Crystal record: Li2SbNbO6 (P4/mmm)

This crystal was modelled from K2TaNbO6 (P4/mmm; itself made from KNbO3 by substitution) by replacing Ta by Sb, then replacing K by Li.

PBEsol: plane-wave DFT (Quantum ESPRESSO), gave the structure
HSEsol: hybrid DFT (VASP), at the PBEsol geometry
MACE-MPA-0: machine-learned potential, relaxed for itself
SCAN: meta-GGA DFT (VASP), at the PBEsol geometry

Computing times, on virtual CPUs of a shared server
Method | k-points | One run
PBEsol (Quantum ESPRESSO) | 8×8×4 | 2.8 min on 2 CPUs
SCAN (VASP) | 8×8×4 | not given
HSEsol (VASP) | 4×4×2 | not given
MACE-MPA-0 | n/a | under 1 s on 1 CPU
One run is the wall time to compute the 10-atom cell from scratch, at fixed geometry with those k-points, plus any analysis of its bands, orbitals and charges, which differs between methods.

A machine-learned potential finds that this structure, once disturbed, distorts and gains at least 169 meV per atom.

data_Li2SbNbO6
_symmetry_space_group_name_H-M 'P4/mmm'
_symmetry_Int_Tables_number 123
_cell_length_a 3.921
_cell_length_b 3.921
_cell_length_c 7.801
_cell_angle_alpha 90
_cell_angle_beta 90
_cell_angle_gamma 90
loop_
_atom_site_label
_atom_site_fract_x
_atom_site_fract_y
_atom_site_fract_z
O1 0 0.5 0
O2 0.5 0.5 0.2502
O3 0 0.5 0.5
Li1 0 0 0.2517
Nb1 0.5 0.5 0
Sb1 0.5 0.5 0.5

Nb has 6 O at 1.95 to 1.96 Å; Sb has 6 O at 1.95 to 1.96 Å.

Band gap (eV): PBEsol gives 1.18, HSEsol gives 2.59, SCAN gives 1.67
Formation energy (eV/atom): PBEsol gives −1.977, MACE-MPA-0 gives −2.044
Volume per atom (Å³): PBEsol gives 11.99, MACE-MPA-0 gives 12.48
Harmonic-mean electron mass (m_e): SCAN gives 0.273
Highest TO phonon at Γ (cm⁻¹): PBEsol gives 890, MACE-MPA-0 gives 809

In PBEsol the gap is indirect; the valence edge is mainly O p.

At 0 K, PBEsol finds it unstable, with imaginary vibration at the zone centre (down to 222i cm⁻¹).